Cubic Lu3ScS4 from first principles

Lu3ScS4 was modelled from ScS (Fm-3m) by replacing 75% of the Sc by Lu in an ordered pattern.

The geometry is from PBE (420 eV cutoff) under symmetry constraints. Values from the machine-learned potential MACE-MPA-0 and r2SCAN follow a separate relaxation.

Computing times, on virtual CPUs of a shared Intel Xeon (Granite Rapids) server
Method | k-points | One run
PBE | 7×7×7 | 33 s on 1 CPU
r2SCAN | 7×7×7 | 19 s on 1 CPU
MACE-MPA-0 | n/a | under 1 s on 1 CPU
One run is the wall time to compute the 8-atom cell from scratch, at fixed geometry with those k-points, plus any analysis of its bands, orbitals and charges, which differs between methods.

The density of states is a broadened average over interpolated bands, and can be 20% or more from the value at the Fermi level itself. The formation energy's elemental references include the S8 molecule.

data_Lu3ScS4
_symmetry_space_group_name_H-M 'Pm-3m'
_symmetry_Int_Tables_number 221
_cell_length_a 5.35
_cell_length_b 5.35
_cell_length_c 5.35
_cell_angle_alpha 90
_cell_angle_beta 90
_cell_angle_gamma 90
loop_
_atom_site_label
_atom_site_fract_x
_atom_site_fract_y
_atom_site_fract_z
S1 0 0 0.5
S2 0.5 0.5 0.5
Lu1 0 0.5 0.5
Sc1 0 0 0

At 0 K, PBE finds no imaginary vibration at the zone centre, though MACE-MPA-0 finds a vibration that is very soft or unstable.

Formation energy (eV/atom): PBE gives −1.836, MACE-MPA-0 gives −1.870, r2SCAN gives −2.113
Volume per atom (Å³): PBE gives 19.15, MACE-MPA-0 gives 19.26, r2SCAN gives 18.93
Bulk modulus (GPa): PBE gives 101, MACE-MPA-0 gives 104
Density of states within 0.4 eV of E_F (states/eV per atom): PBE gives 0.45, r2SCAN gives 0.43
Shear modulus (GPa): PBE gives 46, MACE-MPA-0 gives 49
Debye temperature from elasticity (K): PBE gives 305, MACE-MPA-0 gives 318

It has no band gap in PBE, and the states at the Fermi level are mainly Lu d and Sc d.